Relaxed structures: Mo4GaSe8

One point defect at a time was put into Mo4GaSe8: Se vacancy (3-fold site); Mo-on-Se antisite (4-fold site). The perfect cell has 26 atoms. Its lattice was held, and the atoms relaxed.

Mo4GaSe8 (F-43m), spin-polarized, relaxed in PBEsol (VASP):
{"group": "F-43m", "cell": {"a": 10.123}, "sites": [["Ga", "4b", 0, 0, 0.5], ["Mo", "16e", 0.1003, 0.1003, 0.8997], ["Se", "16e", 0.1369, 0.1369, 0.1369], ["Se", "16e", 0.1375, 0.1375, 0.6375]]}

A neutral Se vacancy (3-fold site) in Mo4GaSe8 (F-43m), 26-atom cell, spin-polarized, relaxed in PBEsol (VASP):
25
Lattice="-7.158 0 0 0 -7.158 0 0 0 10.1229" pbc="T T T"
Mo -5.746 0 1.043
Mo -1.455 0 1.042
Se -3.582 -5.52 1.417
Se -0.035 -5.194 1.43
Se -0.035 -1.964 1.43
Se -3.582 -1.638 1.417
Se -5.171 0 3.662
Se -1.958 0 3.698
Se -5.643 -3.579 3.751
Mo -3.527 -4.846 4.019
Mo -3.527 -2.312 4.019
Ga -7.119 0 5.037
Mo -2.122 -3.579 5.992
Mo -5.021 -3.579 6.109
Se -3.546 -5.515 6.406
Se -3.546 -1.643 6.406
Se -0.004 -5.188 6.454
Se -0.004 -1.97 6.454
Se -1.606 -3.579 8.733
Se -5.556 -3.579 8.752
Se -5.209 0 8.758
Se -1.966 0 8.754
Mo -0.009 -5.72 9.143
Mo -0.009 -1.438 9.143
Ga -3.564 -3.579 10.11

A neutral Mo-on-Se antisite (4-fold site) in Mo4GaSe8 (F-43m), 26-atom cell, spin-polarized, relaxed in PBEsol (VASP):
26
Lattice="-7.158 0 0 0 -7.158 0 0 0 10.1229" pbc="T T T"
Mo -5.761 0 1.067
Mo -1.468 0 1.054
Se -3.618 -5.553 1.437
Se -0.045 -5.189 1.388
Se -0.045 -1.969 1.388
Se -3.618 -1.605 1.437
Mo -4.757 0 3.395
Se -5.566 -3.579 3.704
Se -1.602 -3.579 3.737
Se -1.977 0 3.712
Mo -3.601 -5.032 4.078
Mo -3.601 -2.126 4.078
Ga -6.852 0 4.933
Mo -5.034 -3.579 6.094
Mo -2.144 -3.579 6.125
Se -3.598 -5.535 6.492
Se -0.013 -5.203 6.46
Se -0.013 -1.955 6.46
Se -3.598 -1.623 6.492
Se -5.607 -3.579 8.732
Se -5.247 0 8.74
Se -1.641 -3.579 8.762
Se -2.011 0 8.771
Mo -0.042 -5.729 9.102
Mo -0.042 -1.429 9.102
Ga -3.658 -3.579 10.118
